Relaxed structures: Sc5PS4

Films of Sc5PS4 were cut with (001) or (010) faces. Each has the bulk's composition, and bare surfaces. Indices refer to the conventional cell of the ordered crystal (Immm). On the cubic axes of the simpler crystal in which P and S aren't told apart, (001) is of the type {110} and (010) is of the type {100}. The in-plane lattice was held at the bulk's, and all atoms relaxed.

The (001) surface of Sc5PS4 (Immm), 9.1 Å film, relaxed in r2SCAN:
10
Lattice="5.2298 0 0 0 3.702 0 0 0 20.3202" pbc="T T F"
S 0 1.851 6.413
Sc 2.615 1.851 6.724
Sc 0 0 8.289
S 2.615 0 8.328
P 0 1.851 10.16
Sc 2.615 1.851 10.16
Sc 0 0 12.032
S 2.615 0 11.993
Sc 2.615 1.851 13.597
S 0 1.851 13.907

The (001) surface of Sc5PS4 (Immm), 9.1 Å film, relaxed in PBEsol:
10
Lattice="5.1681 0 0 0 3.658 0 0 0 20.3202" pbc="T T F"
S 0 1.829 6.439
Sc 2.584 1.829 6.767
Sc 0 0 8.306
S 2.584 0 8.36
P 0 1.829 10.16
Sc 2.584 1.829 10.16
Sc 0 0 12.015
S 2.584 0 11.96
Sc 2.584 1.829 13.553
S 0 1.829 13.881

The (010) surface of Sc5PS4 (Immm), 10.3 Å film, relaxed in r2SCAN:
40
Lattice="3.702 0 0 0 18.4978 0 0 0 20.7521" pbc="T T F"
P 0 0 6.32
S 0 7.397 6.328
S 0 11.101 6.328
S 0 3.733 6.358
S 0 14.765 6.358
Sc 1.851 1.798 6.596
Sc 1.851 16.7 6.596
Sc 1.851 5.568 6.669
Sc 1.851 9.249 6.657
Sc 1.851 12.93 6.669
Sc 0 0 9.058
S 1.851 1.863 9.074
Sc 0 3.717 9.073
S 1.851 5.554 9.117
Sc 0 7.432 9.079
P 1.851 9.249 9.122
Sc 0 11.066 9.079
S 1.851 12.944 9.117
Sc 0 14.781 9.073
S 1.851 16.634 9.074
P 0 0 11.63
S 0 3.695 11.635
S 0 14.803 11.635
Sc 1.851 1.817 11.673
Sc 1.851 5.532 11.679
S 0 7.386 11.678
Sc 1.851 9.249 11.694
S 0 11.112 11.678
Sc 1.851 12.966 11.679
Sc 1.851 16.681 11.673
Sc 0 0 14.095
Sc 0 3.681 14.083
Sc 0 14.817 14.083
Sc 0 7.451 14.156
Sc 0 11.046 14.156
S 1.851 1.852 14.424
S 1.851 5.516 14.394
P 1.851 9.249 14.432
S 1.851 12.982 14.394
S 1.851 16.646 14.424

The (010) surface of Sc5PS4 (Immm), 10.3 Å film, relaxed in PBEsol:
40
Lattice="3.658 0 0 0 18.2663 0 0 0 20.7521" pbc="T T F"
P 0 0 6.356
S 0 3.684 6.391
S 0 7.306 6.374
S 0 10.961 6.374
S 0 14.582 6.391
Sc 1.829 1.792 6.643
Sc 1.829 16.474 6.643
Sc 1.829 5.495 6.712
Sc 1.829 9.133 6.693
Sc 1.829 12.771 6.712
Sc 0 0 9.062
S 1.829 1.834 9.097
Sc 0 3.664 9.075
S 1.829 5.482 9.14
Sc 0 7.324 9.09
P 1.829 9.133 9.142
Sc 0 10.942 9.09
S 1.829 12.785 9.14
Sc 0 14.602 9.075
S 1.829 16.432 9.097
P 0 0 11.61
S 0 3.652 11.612
S 0 14.615 11.612
Sc 1.829 1.809 11.662
Sc 1.829 5.469 11.677
S 0 7.299 11.655
Sc 1.829 9.133 11.69
S 0 10.967 11.655
Sc 1.829 12.797 11.677
Sc 1.829 16.457 11.662
Sc 0 3.638 14.04
Sc 0 14.628 14.04
Sc 0 0 14.059
Sc 0 7.341 14.109
Sc 0 10.925 14.109
S 1.829 1.828 14.378
S 1.829 5.449 14.361
P 1.829 9.133 14.396
S 1.829 12.818 14.361
S 1.829 16.439 14.378
